Relaxed structures: La3Ru2Zn4

In La3Ru2Zn4, every La atom was replaced by Sc, Y or Lu. Each began in the structure of La3Ru2Zn4, and the atoms and the lattice relaxed within its symmetry.

La3Ru2Zn4 (C2/m), relaxed in PBEsol (our DFT code):
{"group": "C2/m", "cell": {"a": 11.476, "b": 4.104, "c": 8.724, "beta": 112.28}, "sites": [["La", "2a", 0, 0, 0], ["La", "4i", 0.1916, 0.5, 0.6425], ["Ru", "4i", 0.1111, 0.5, 0.2622], ["Zn", "4i", 0.0265, 0, 0.366], ["Zn", "4i", 0.2219, 0.5, 0.0582]]}

La3Ru2Zn4 (C2/m), relaxed in SG4 (VASP):
{"group": "C2/m", "cell": {"a": 11.416, "b": 4.139, "c": 8.705, "beta": 113.05}, "sites": [["La", "2a", 0, 0, 0], ["La", "4i", 0.1914, 0.5, 0.641], ["Ru", "4i", 0.1076, 0.5, 0.2607], ["Zn", "4i", 0.0244, 0, 0.3644], ["Zn", "4i", 0.2206, 0.5, 0.0571]]}

La3Ru2Zn4 (C2/m), relaxed in r2SCAN+SOC (our DFT code):
{"group": "C2/m", "cell": {"a": 11.693, "b": 4.112, "c": 8.845, "beta": 110.73}, "sites": [["La", "2a", 0, 0, 0], ["La", "4i", 0.1915, 0.5, 0.6466], ["Ru", "4i", 0.1141, 0.5, 0.2626], ["Zn", "4i", 0.0327, 0, 0.3695], ["Zn", "4i", 0.2215, 0.5, 0.0583]]}

La3Ru2Zn4 (C2/m), relaxed in HSE06 (our DFT code):
{"group": "C2/m", "cell": {"a": 11.811, "b": 4.115, "c": 8.949, "beta": 112.42}, "sites": [["La", "2a", 0, 0, 0], ["La", "4i", 0.1938, 0.5, 0.6422], ["Ru", "4i", 0.1144, 0.5, 0.2612], ["Zn", "4i", 0.0293, 0, 0.364], ["Zn", "4i", 0.2213, 0.5, 0.0612]]}

La3Ru2Zn4 (C2/m), relaxed in optB88-vdW (CP2K):
{"group": "C2/m", "cell": {"a": 11.705, "b": 4.189, "c": 8.915, "beta": 111.04}, "sites": [["La", "2a", 0, 0, 0], ["La", "4i", 0.189, 0.5, 0.643], ["Ru", "4i", 0.1132, 0.5, 0.265], ["Zn", "4i", 0.0296, 0, 0.3661], ["Zn", "4i", 0.2227, 0.5, 0.0613]]}

Sc3Ru2Zn4 (C2/m), relaxed in PBEsol (our DFT code):
{"group": "C2/m", "cell": {"a": 9.774, "b": 4.107, "c": 8.448, "beta": 120.34}, "sites": [["Ru", "4i", 0.0626, 0.5, 0.2307], ["Sc", "2a", 0, 0, 0], ["Sc", "4i", 0.1962, 0.5, 0.6204], ["Zn", "4i", 0.0059, 0, 0.358], ["Zn", "4i", 0.2326, 0.5, 0.0776]]}

Sc3Ru2Zn4 (C2/m), relaxed in SG4 (VASP):
{"group": "C2/m", "cell": {"a": 9.672, "b": 4.107, "c": 8.531, "beta": 119.88}, "sites": [["Ru", "4i", 0.0539, 0.5, 0.2248], ["Sc", "2a", 0, 0, 0], ["Sc", "4i", 0.196, 0.5, 0.6219], ["Zn", "4i", 0.0083, 0, 0.3608], ["Zn", "4i", 0.2368, 0.5, 0.0833]]}

Sc3Ru2Zn4 (C2/m), relaxed in r2SCAN+SOC (our DFT code):
{"group": "C2/m", "cell": {"a": 9.703, "b": 4.086, "c": 8.637, "beta": 119.48}, "sites": [["Ru", "4i", 0.0501, 0.5, 0.2223], ["Sc", "2a", 0, 0, 0], ["Sc", "4i", 0.1969, 0.5, 0.6223], ["Zn", "4i", 0.0076, 0, 0.361], ["Zn", "4i", 0.2384, 0.5, 0.0862]]}

Sc3Ru2Zn4 (C2/m), relaxed in HSE06 (our DFT code):
{"group": "C2/m", "cell": {"a": 9.83, "b": 4.078, "c": 8.705, "beta": 119.69}, "sites": [["Ru", "4i", 0.0521, 0.5, 0.2223], ["Sc", "2a", 0, 0, 0], ["Sc", "4i", 0.1991, 0.5, 0.621], ["Zn", "4i", 0.0067, 0, 0.3589], ["Zn", "4i", 0.2359, 0.5, 0.0862]]}

Y3Ru2Zn4 (C2/m), unstable to distortion according to a learned potential, relaxed in PBEsol (our DFT code):
{"group": "C2/m", "cell": {"a": 10.535, "b": 4.196, "c": 8.494, "beta": 116.74}, "sites": [["Ru", "4i", 0.0853, 0.5, 0.2486], ["Y", "2a", 0, 0, 0], ["Y", "4i", 0.1918, 0.5, 0.6282], ["Zn", "4i", 0.0094, 0, 0.3541], ["Zn", "4i", 0.2229, 0.5, 0.0637]]}

Y3Ru2Zn4 (C2/m), unstable to distortion according to a learned potential, relaxed in SG4 (VASP):
{"group": "C2/m", "cell": {"a": 10.425, "b": 4.256, "c": 8.487, "beta": 117.29}, "sites": [["Ru", "4i", 0.0779, 0.5, 0.2434], ["Y", "2a", 0, 0, 0], ["Y", "4i", 0.1921, 0.5, 0.6274], ["Zn", "4i", 0.0073, 0, 0.3526], ["Zn", "4i", 0.2215, 0.5, 0.0624]]}

Y3Ru2Zn4 (C2/m), unstable to distortion according to a learned potential, relaxed in r2SCAN+SOC (our DFT code):
{"group": "C2/m", "cell": {"a": 10.839, "b": 4.138, "c": 8.606, "beta": 115.14}, "sites": [["Ru", "4i", 0.0945, 0.5, 0.2542], ["Y", "2a", 0, 0, 0], ["Y", "4i", 0.1908, 0.5, 0.6312], ["Zn", "4i", 0.0168, 0, 0.3589], ["Zn", "4i", 0.225, 0.5, 0.0666]]}

Y3Ru2Zn4 (C2/m), unstable to distortion according to a learned potential, relaxed in HSE06 (our DFT code):
{"group": "C2/m", "cell": {"a": 10.96, "b": 4.112, "c": 8.796, "beta": 116.89}, "sites": [["Ru", "4i", 0.0942, 0.5, 0.2526], ["Y", "2a", 0, 0, 0], ["Y", "4i", 0.1937, 0.5, 0.6235], ["Zn", "4i", 0.0089, 0, 0.3504], ["Zn", "4i", 0.2274, 0.5, 0.0742]]}

Lu3Ru2Zn4 (C2/m), relaxed in PBEsol (our DFT code):
{"group": "C2/m", "cell": {"a": 10.097, "b": 4.2, "c": 8.493, "beta": 118.67}, "sites": [["Lu", "2a", 0, 0, 0], ["Lu", "4i", 0.1943, 0.5, 0.6217], ["Ru", "4i", 0.0688, 0.5, 0.2372], ["Zn", "4i", 0.0024, 0, 0.352], ["Zn", "4i", 0.2273, 0.5, 0.0715]]}

Lu3Ru2Zn4 (C2/m), relaxed in SG4 (VASP):
{"group": "C2/m", "cell": {"a": 10.028, "b": 4.231, "c": 8.531, "beta": 118.54}, "sites": [["Lu", "2a", 0, 0, 0], ["Lu", "4i", 0.194, 0.5, 0.6216], ["Ru", "4i", 0.0618, 0.5, 0.2329], ["Zn", "4i", 0.0029, 0, 0.3527], ["Zn", "4i", 0.2287, 0.5, 0.0741]]}

Lu3Ru2Zn4 (C2/m), relaxed in r2SCAN+SOC (our DFT code):
{"group": "C2/m", "cell": {"a": 10.093, "b": 4.211, "c": 8.612, "beta": 118.38}, "sites": [["Lu", "2a", 0, 0, 0], ["Lu", "4i", 0.1943, 0.5, 0.6215], ["Ru", "4i", 0.0622, 0.5, 0.233], ["Zn", "4i", 0.0038, 0, 0.3535], ["Zn", "4i", 0.2305, 0.5, 0.077]]}

Lu3Ru2Zn4 (C2/m), relaxed in HSE06 (our DFT code):
{"group": "C2/m", "cell": {"a": 10.433, "b": 4.172, "c": 8.77, "beta": 118.78}, "sites": [["Lu", "2a", 0, 0, 0], ["Lu", "4i", 0.1967, 0.5, 0.6189], ["Ru", "4i", 0.0718, 0.5, 0.2389], ["Zn", "4i", 0.002, 0, 0.3491], ["Zn", "4i", 0.226, 0.5, 0.076]]}

Lu3Ru2Zn4 (C2/m), relaxed in optB88-vdW (CP2K):
{"group": "C2/m", "cell": {"a": 10.608, "b": 4.123, "c": 8.716, "beta": 118.39}, "sites": [["Lu", "2a", 0, 0, 0], ["Lu", "4i", 0.195, 0.5, 0.621], ["Ru", "4i", 0.0879, 0.5, 0.2495], ["Zn", "4i", 0.0022, 0, 0.3506], ["Zn", "4i", 0.2274, 0.5, 0.0727]]}

Lu3Ru2Zn4 (C2/m), held on the lattice of La3Ru2Zn4, relaxed in r2SCAN (our DFT code):
{"group": "C2/m", "cell": {"a": 11.701, "b": 4.11, "c": 8.846, "beta": 110.76}, "sites": [["Lu", "2a", 0, 0, 0], ["Lu", "4i", 0.2013, 0.5, 0.6336], ["Ru", "4i", 0.1125, 0.5, 0.2644], ["Zn", "4i", 0.0337, 0, 0.3714], ["Zn", "4i", 0.221, 0.5, 0.0692]]}

Lu3Ru2Zn4 (C2/m), held on the lattice of La3Ru2Zn4, relaxed in PBEsol (our DFT code):
{"group": "C2/m", "cell": {"a": 11.475, "b": 4.104, "c": 8.724, "beta": 112.28}, "sites": [["Lu", "2a", 0, 0, 0], ["Lu", "4i", 0.1999, 0.5, 0.6312], ["Ru", "4i", 0.1088, 0.5, 0.2629], ["Zn", "4i", 0.0266, 0, 0.3665], ["Zn", "4i", 0.2222, 0.5, 0.0695]]}

Lu3Ru2Zn4 (C2/m), held on the lattice of La3Ru2Zn4, relaxed in SG4 (VASP):
{"group": "C2/m", "cell": {"a": 11.416, "b": 4.139, "c": 8.705, "beta": 113.04}, "sites": [["Lu", "2a", 0, 0, 0], ["Lu", "4i", 0.1986, 0.5, 0.6312], ["Ru", "4i", 0.1051, 0.5, 0.2603], ["Zn", "4i", 0.0244, 0, 0.3641], ["Zn", "4i", 0.2204, 0.5, 0.0671]]}

Lu3Ru2Zn4 (C2/m), held on the lattice of La3Ru2Zn4, relaxed in r2SCAN+SOC (our DFT code):
{"group": "C2/m", "cell": {"a": 11.693, "b": 4.112, "c": 8.845, "beta": 110.73}, "sites": [["Lu", "2a", 0, 0, 0], ["Lu", "4i", 0.2014, 0.5, 0.6335], ["Ru", "4i", 0.1123, 0.5, 0.2644], ["Zn", "4i", 0.0337, 0, 0.3715], ["Zn", "4i", 0.2209, 0.5, 0.0692]]}

Lu3Ru2Zn4 (C2/m), held on the lattice of La3Ru2Zn4, relaxed in HSE06 (our DFT code):
{"group": "C2/m", "cell": {"a": 11.81, "b": 4.115, "c": 8.951, "beta": 112.42}, "sites": [["Lu", "2a", 0, 0, 0], ["Lu", "4i", 0.2042, 0.5, 0.6306], ["Ru", "4i", 0.1115, 0.5, 0.2623], ["Zn", "4i", 0.0289, 0, 0.3651], ["Zn", "4i", 0.2208, 0.5, 0.073]]}
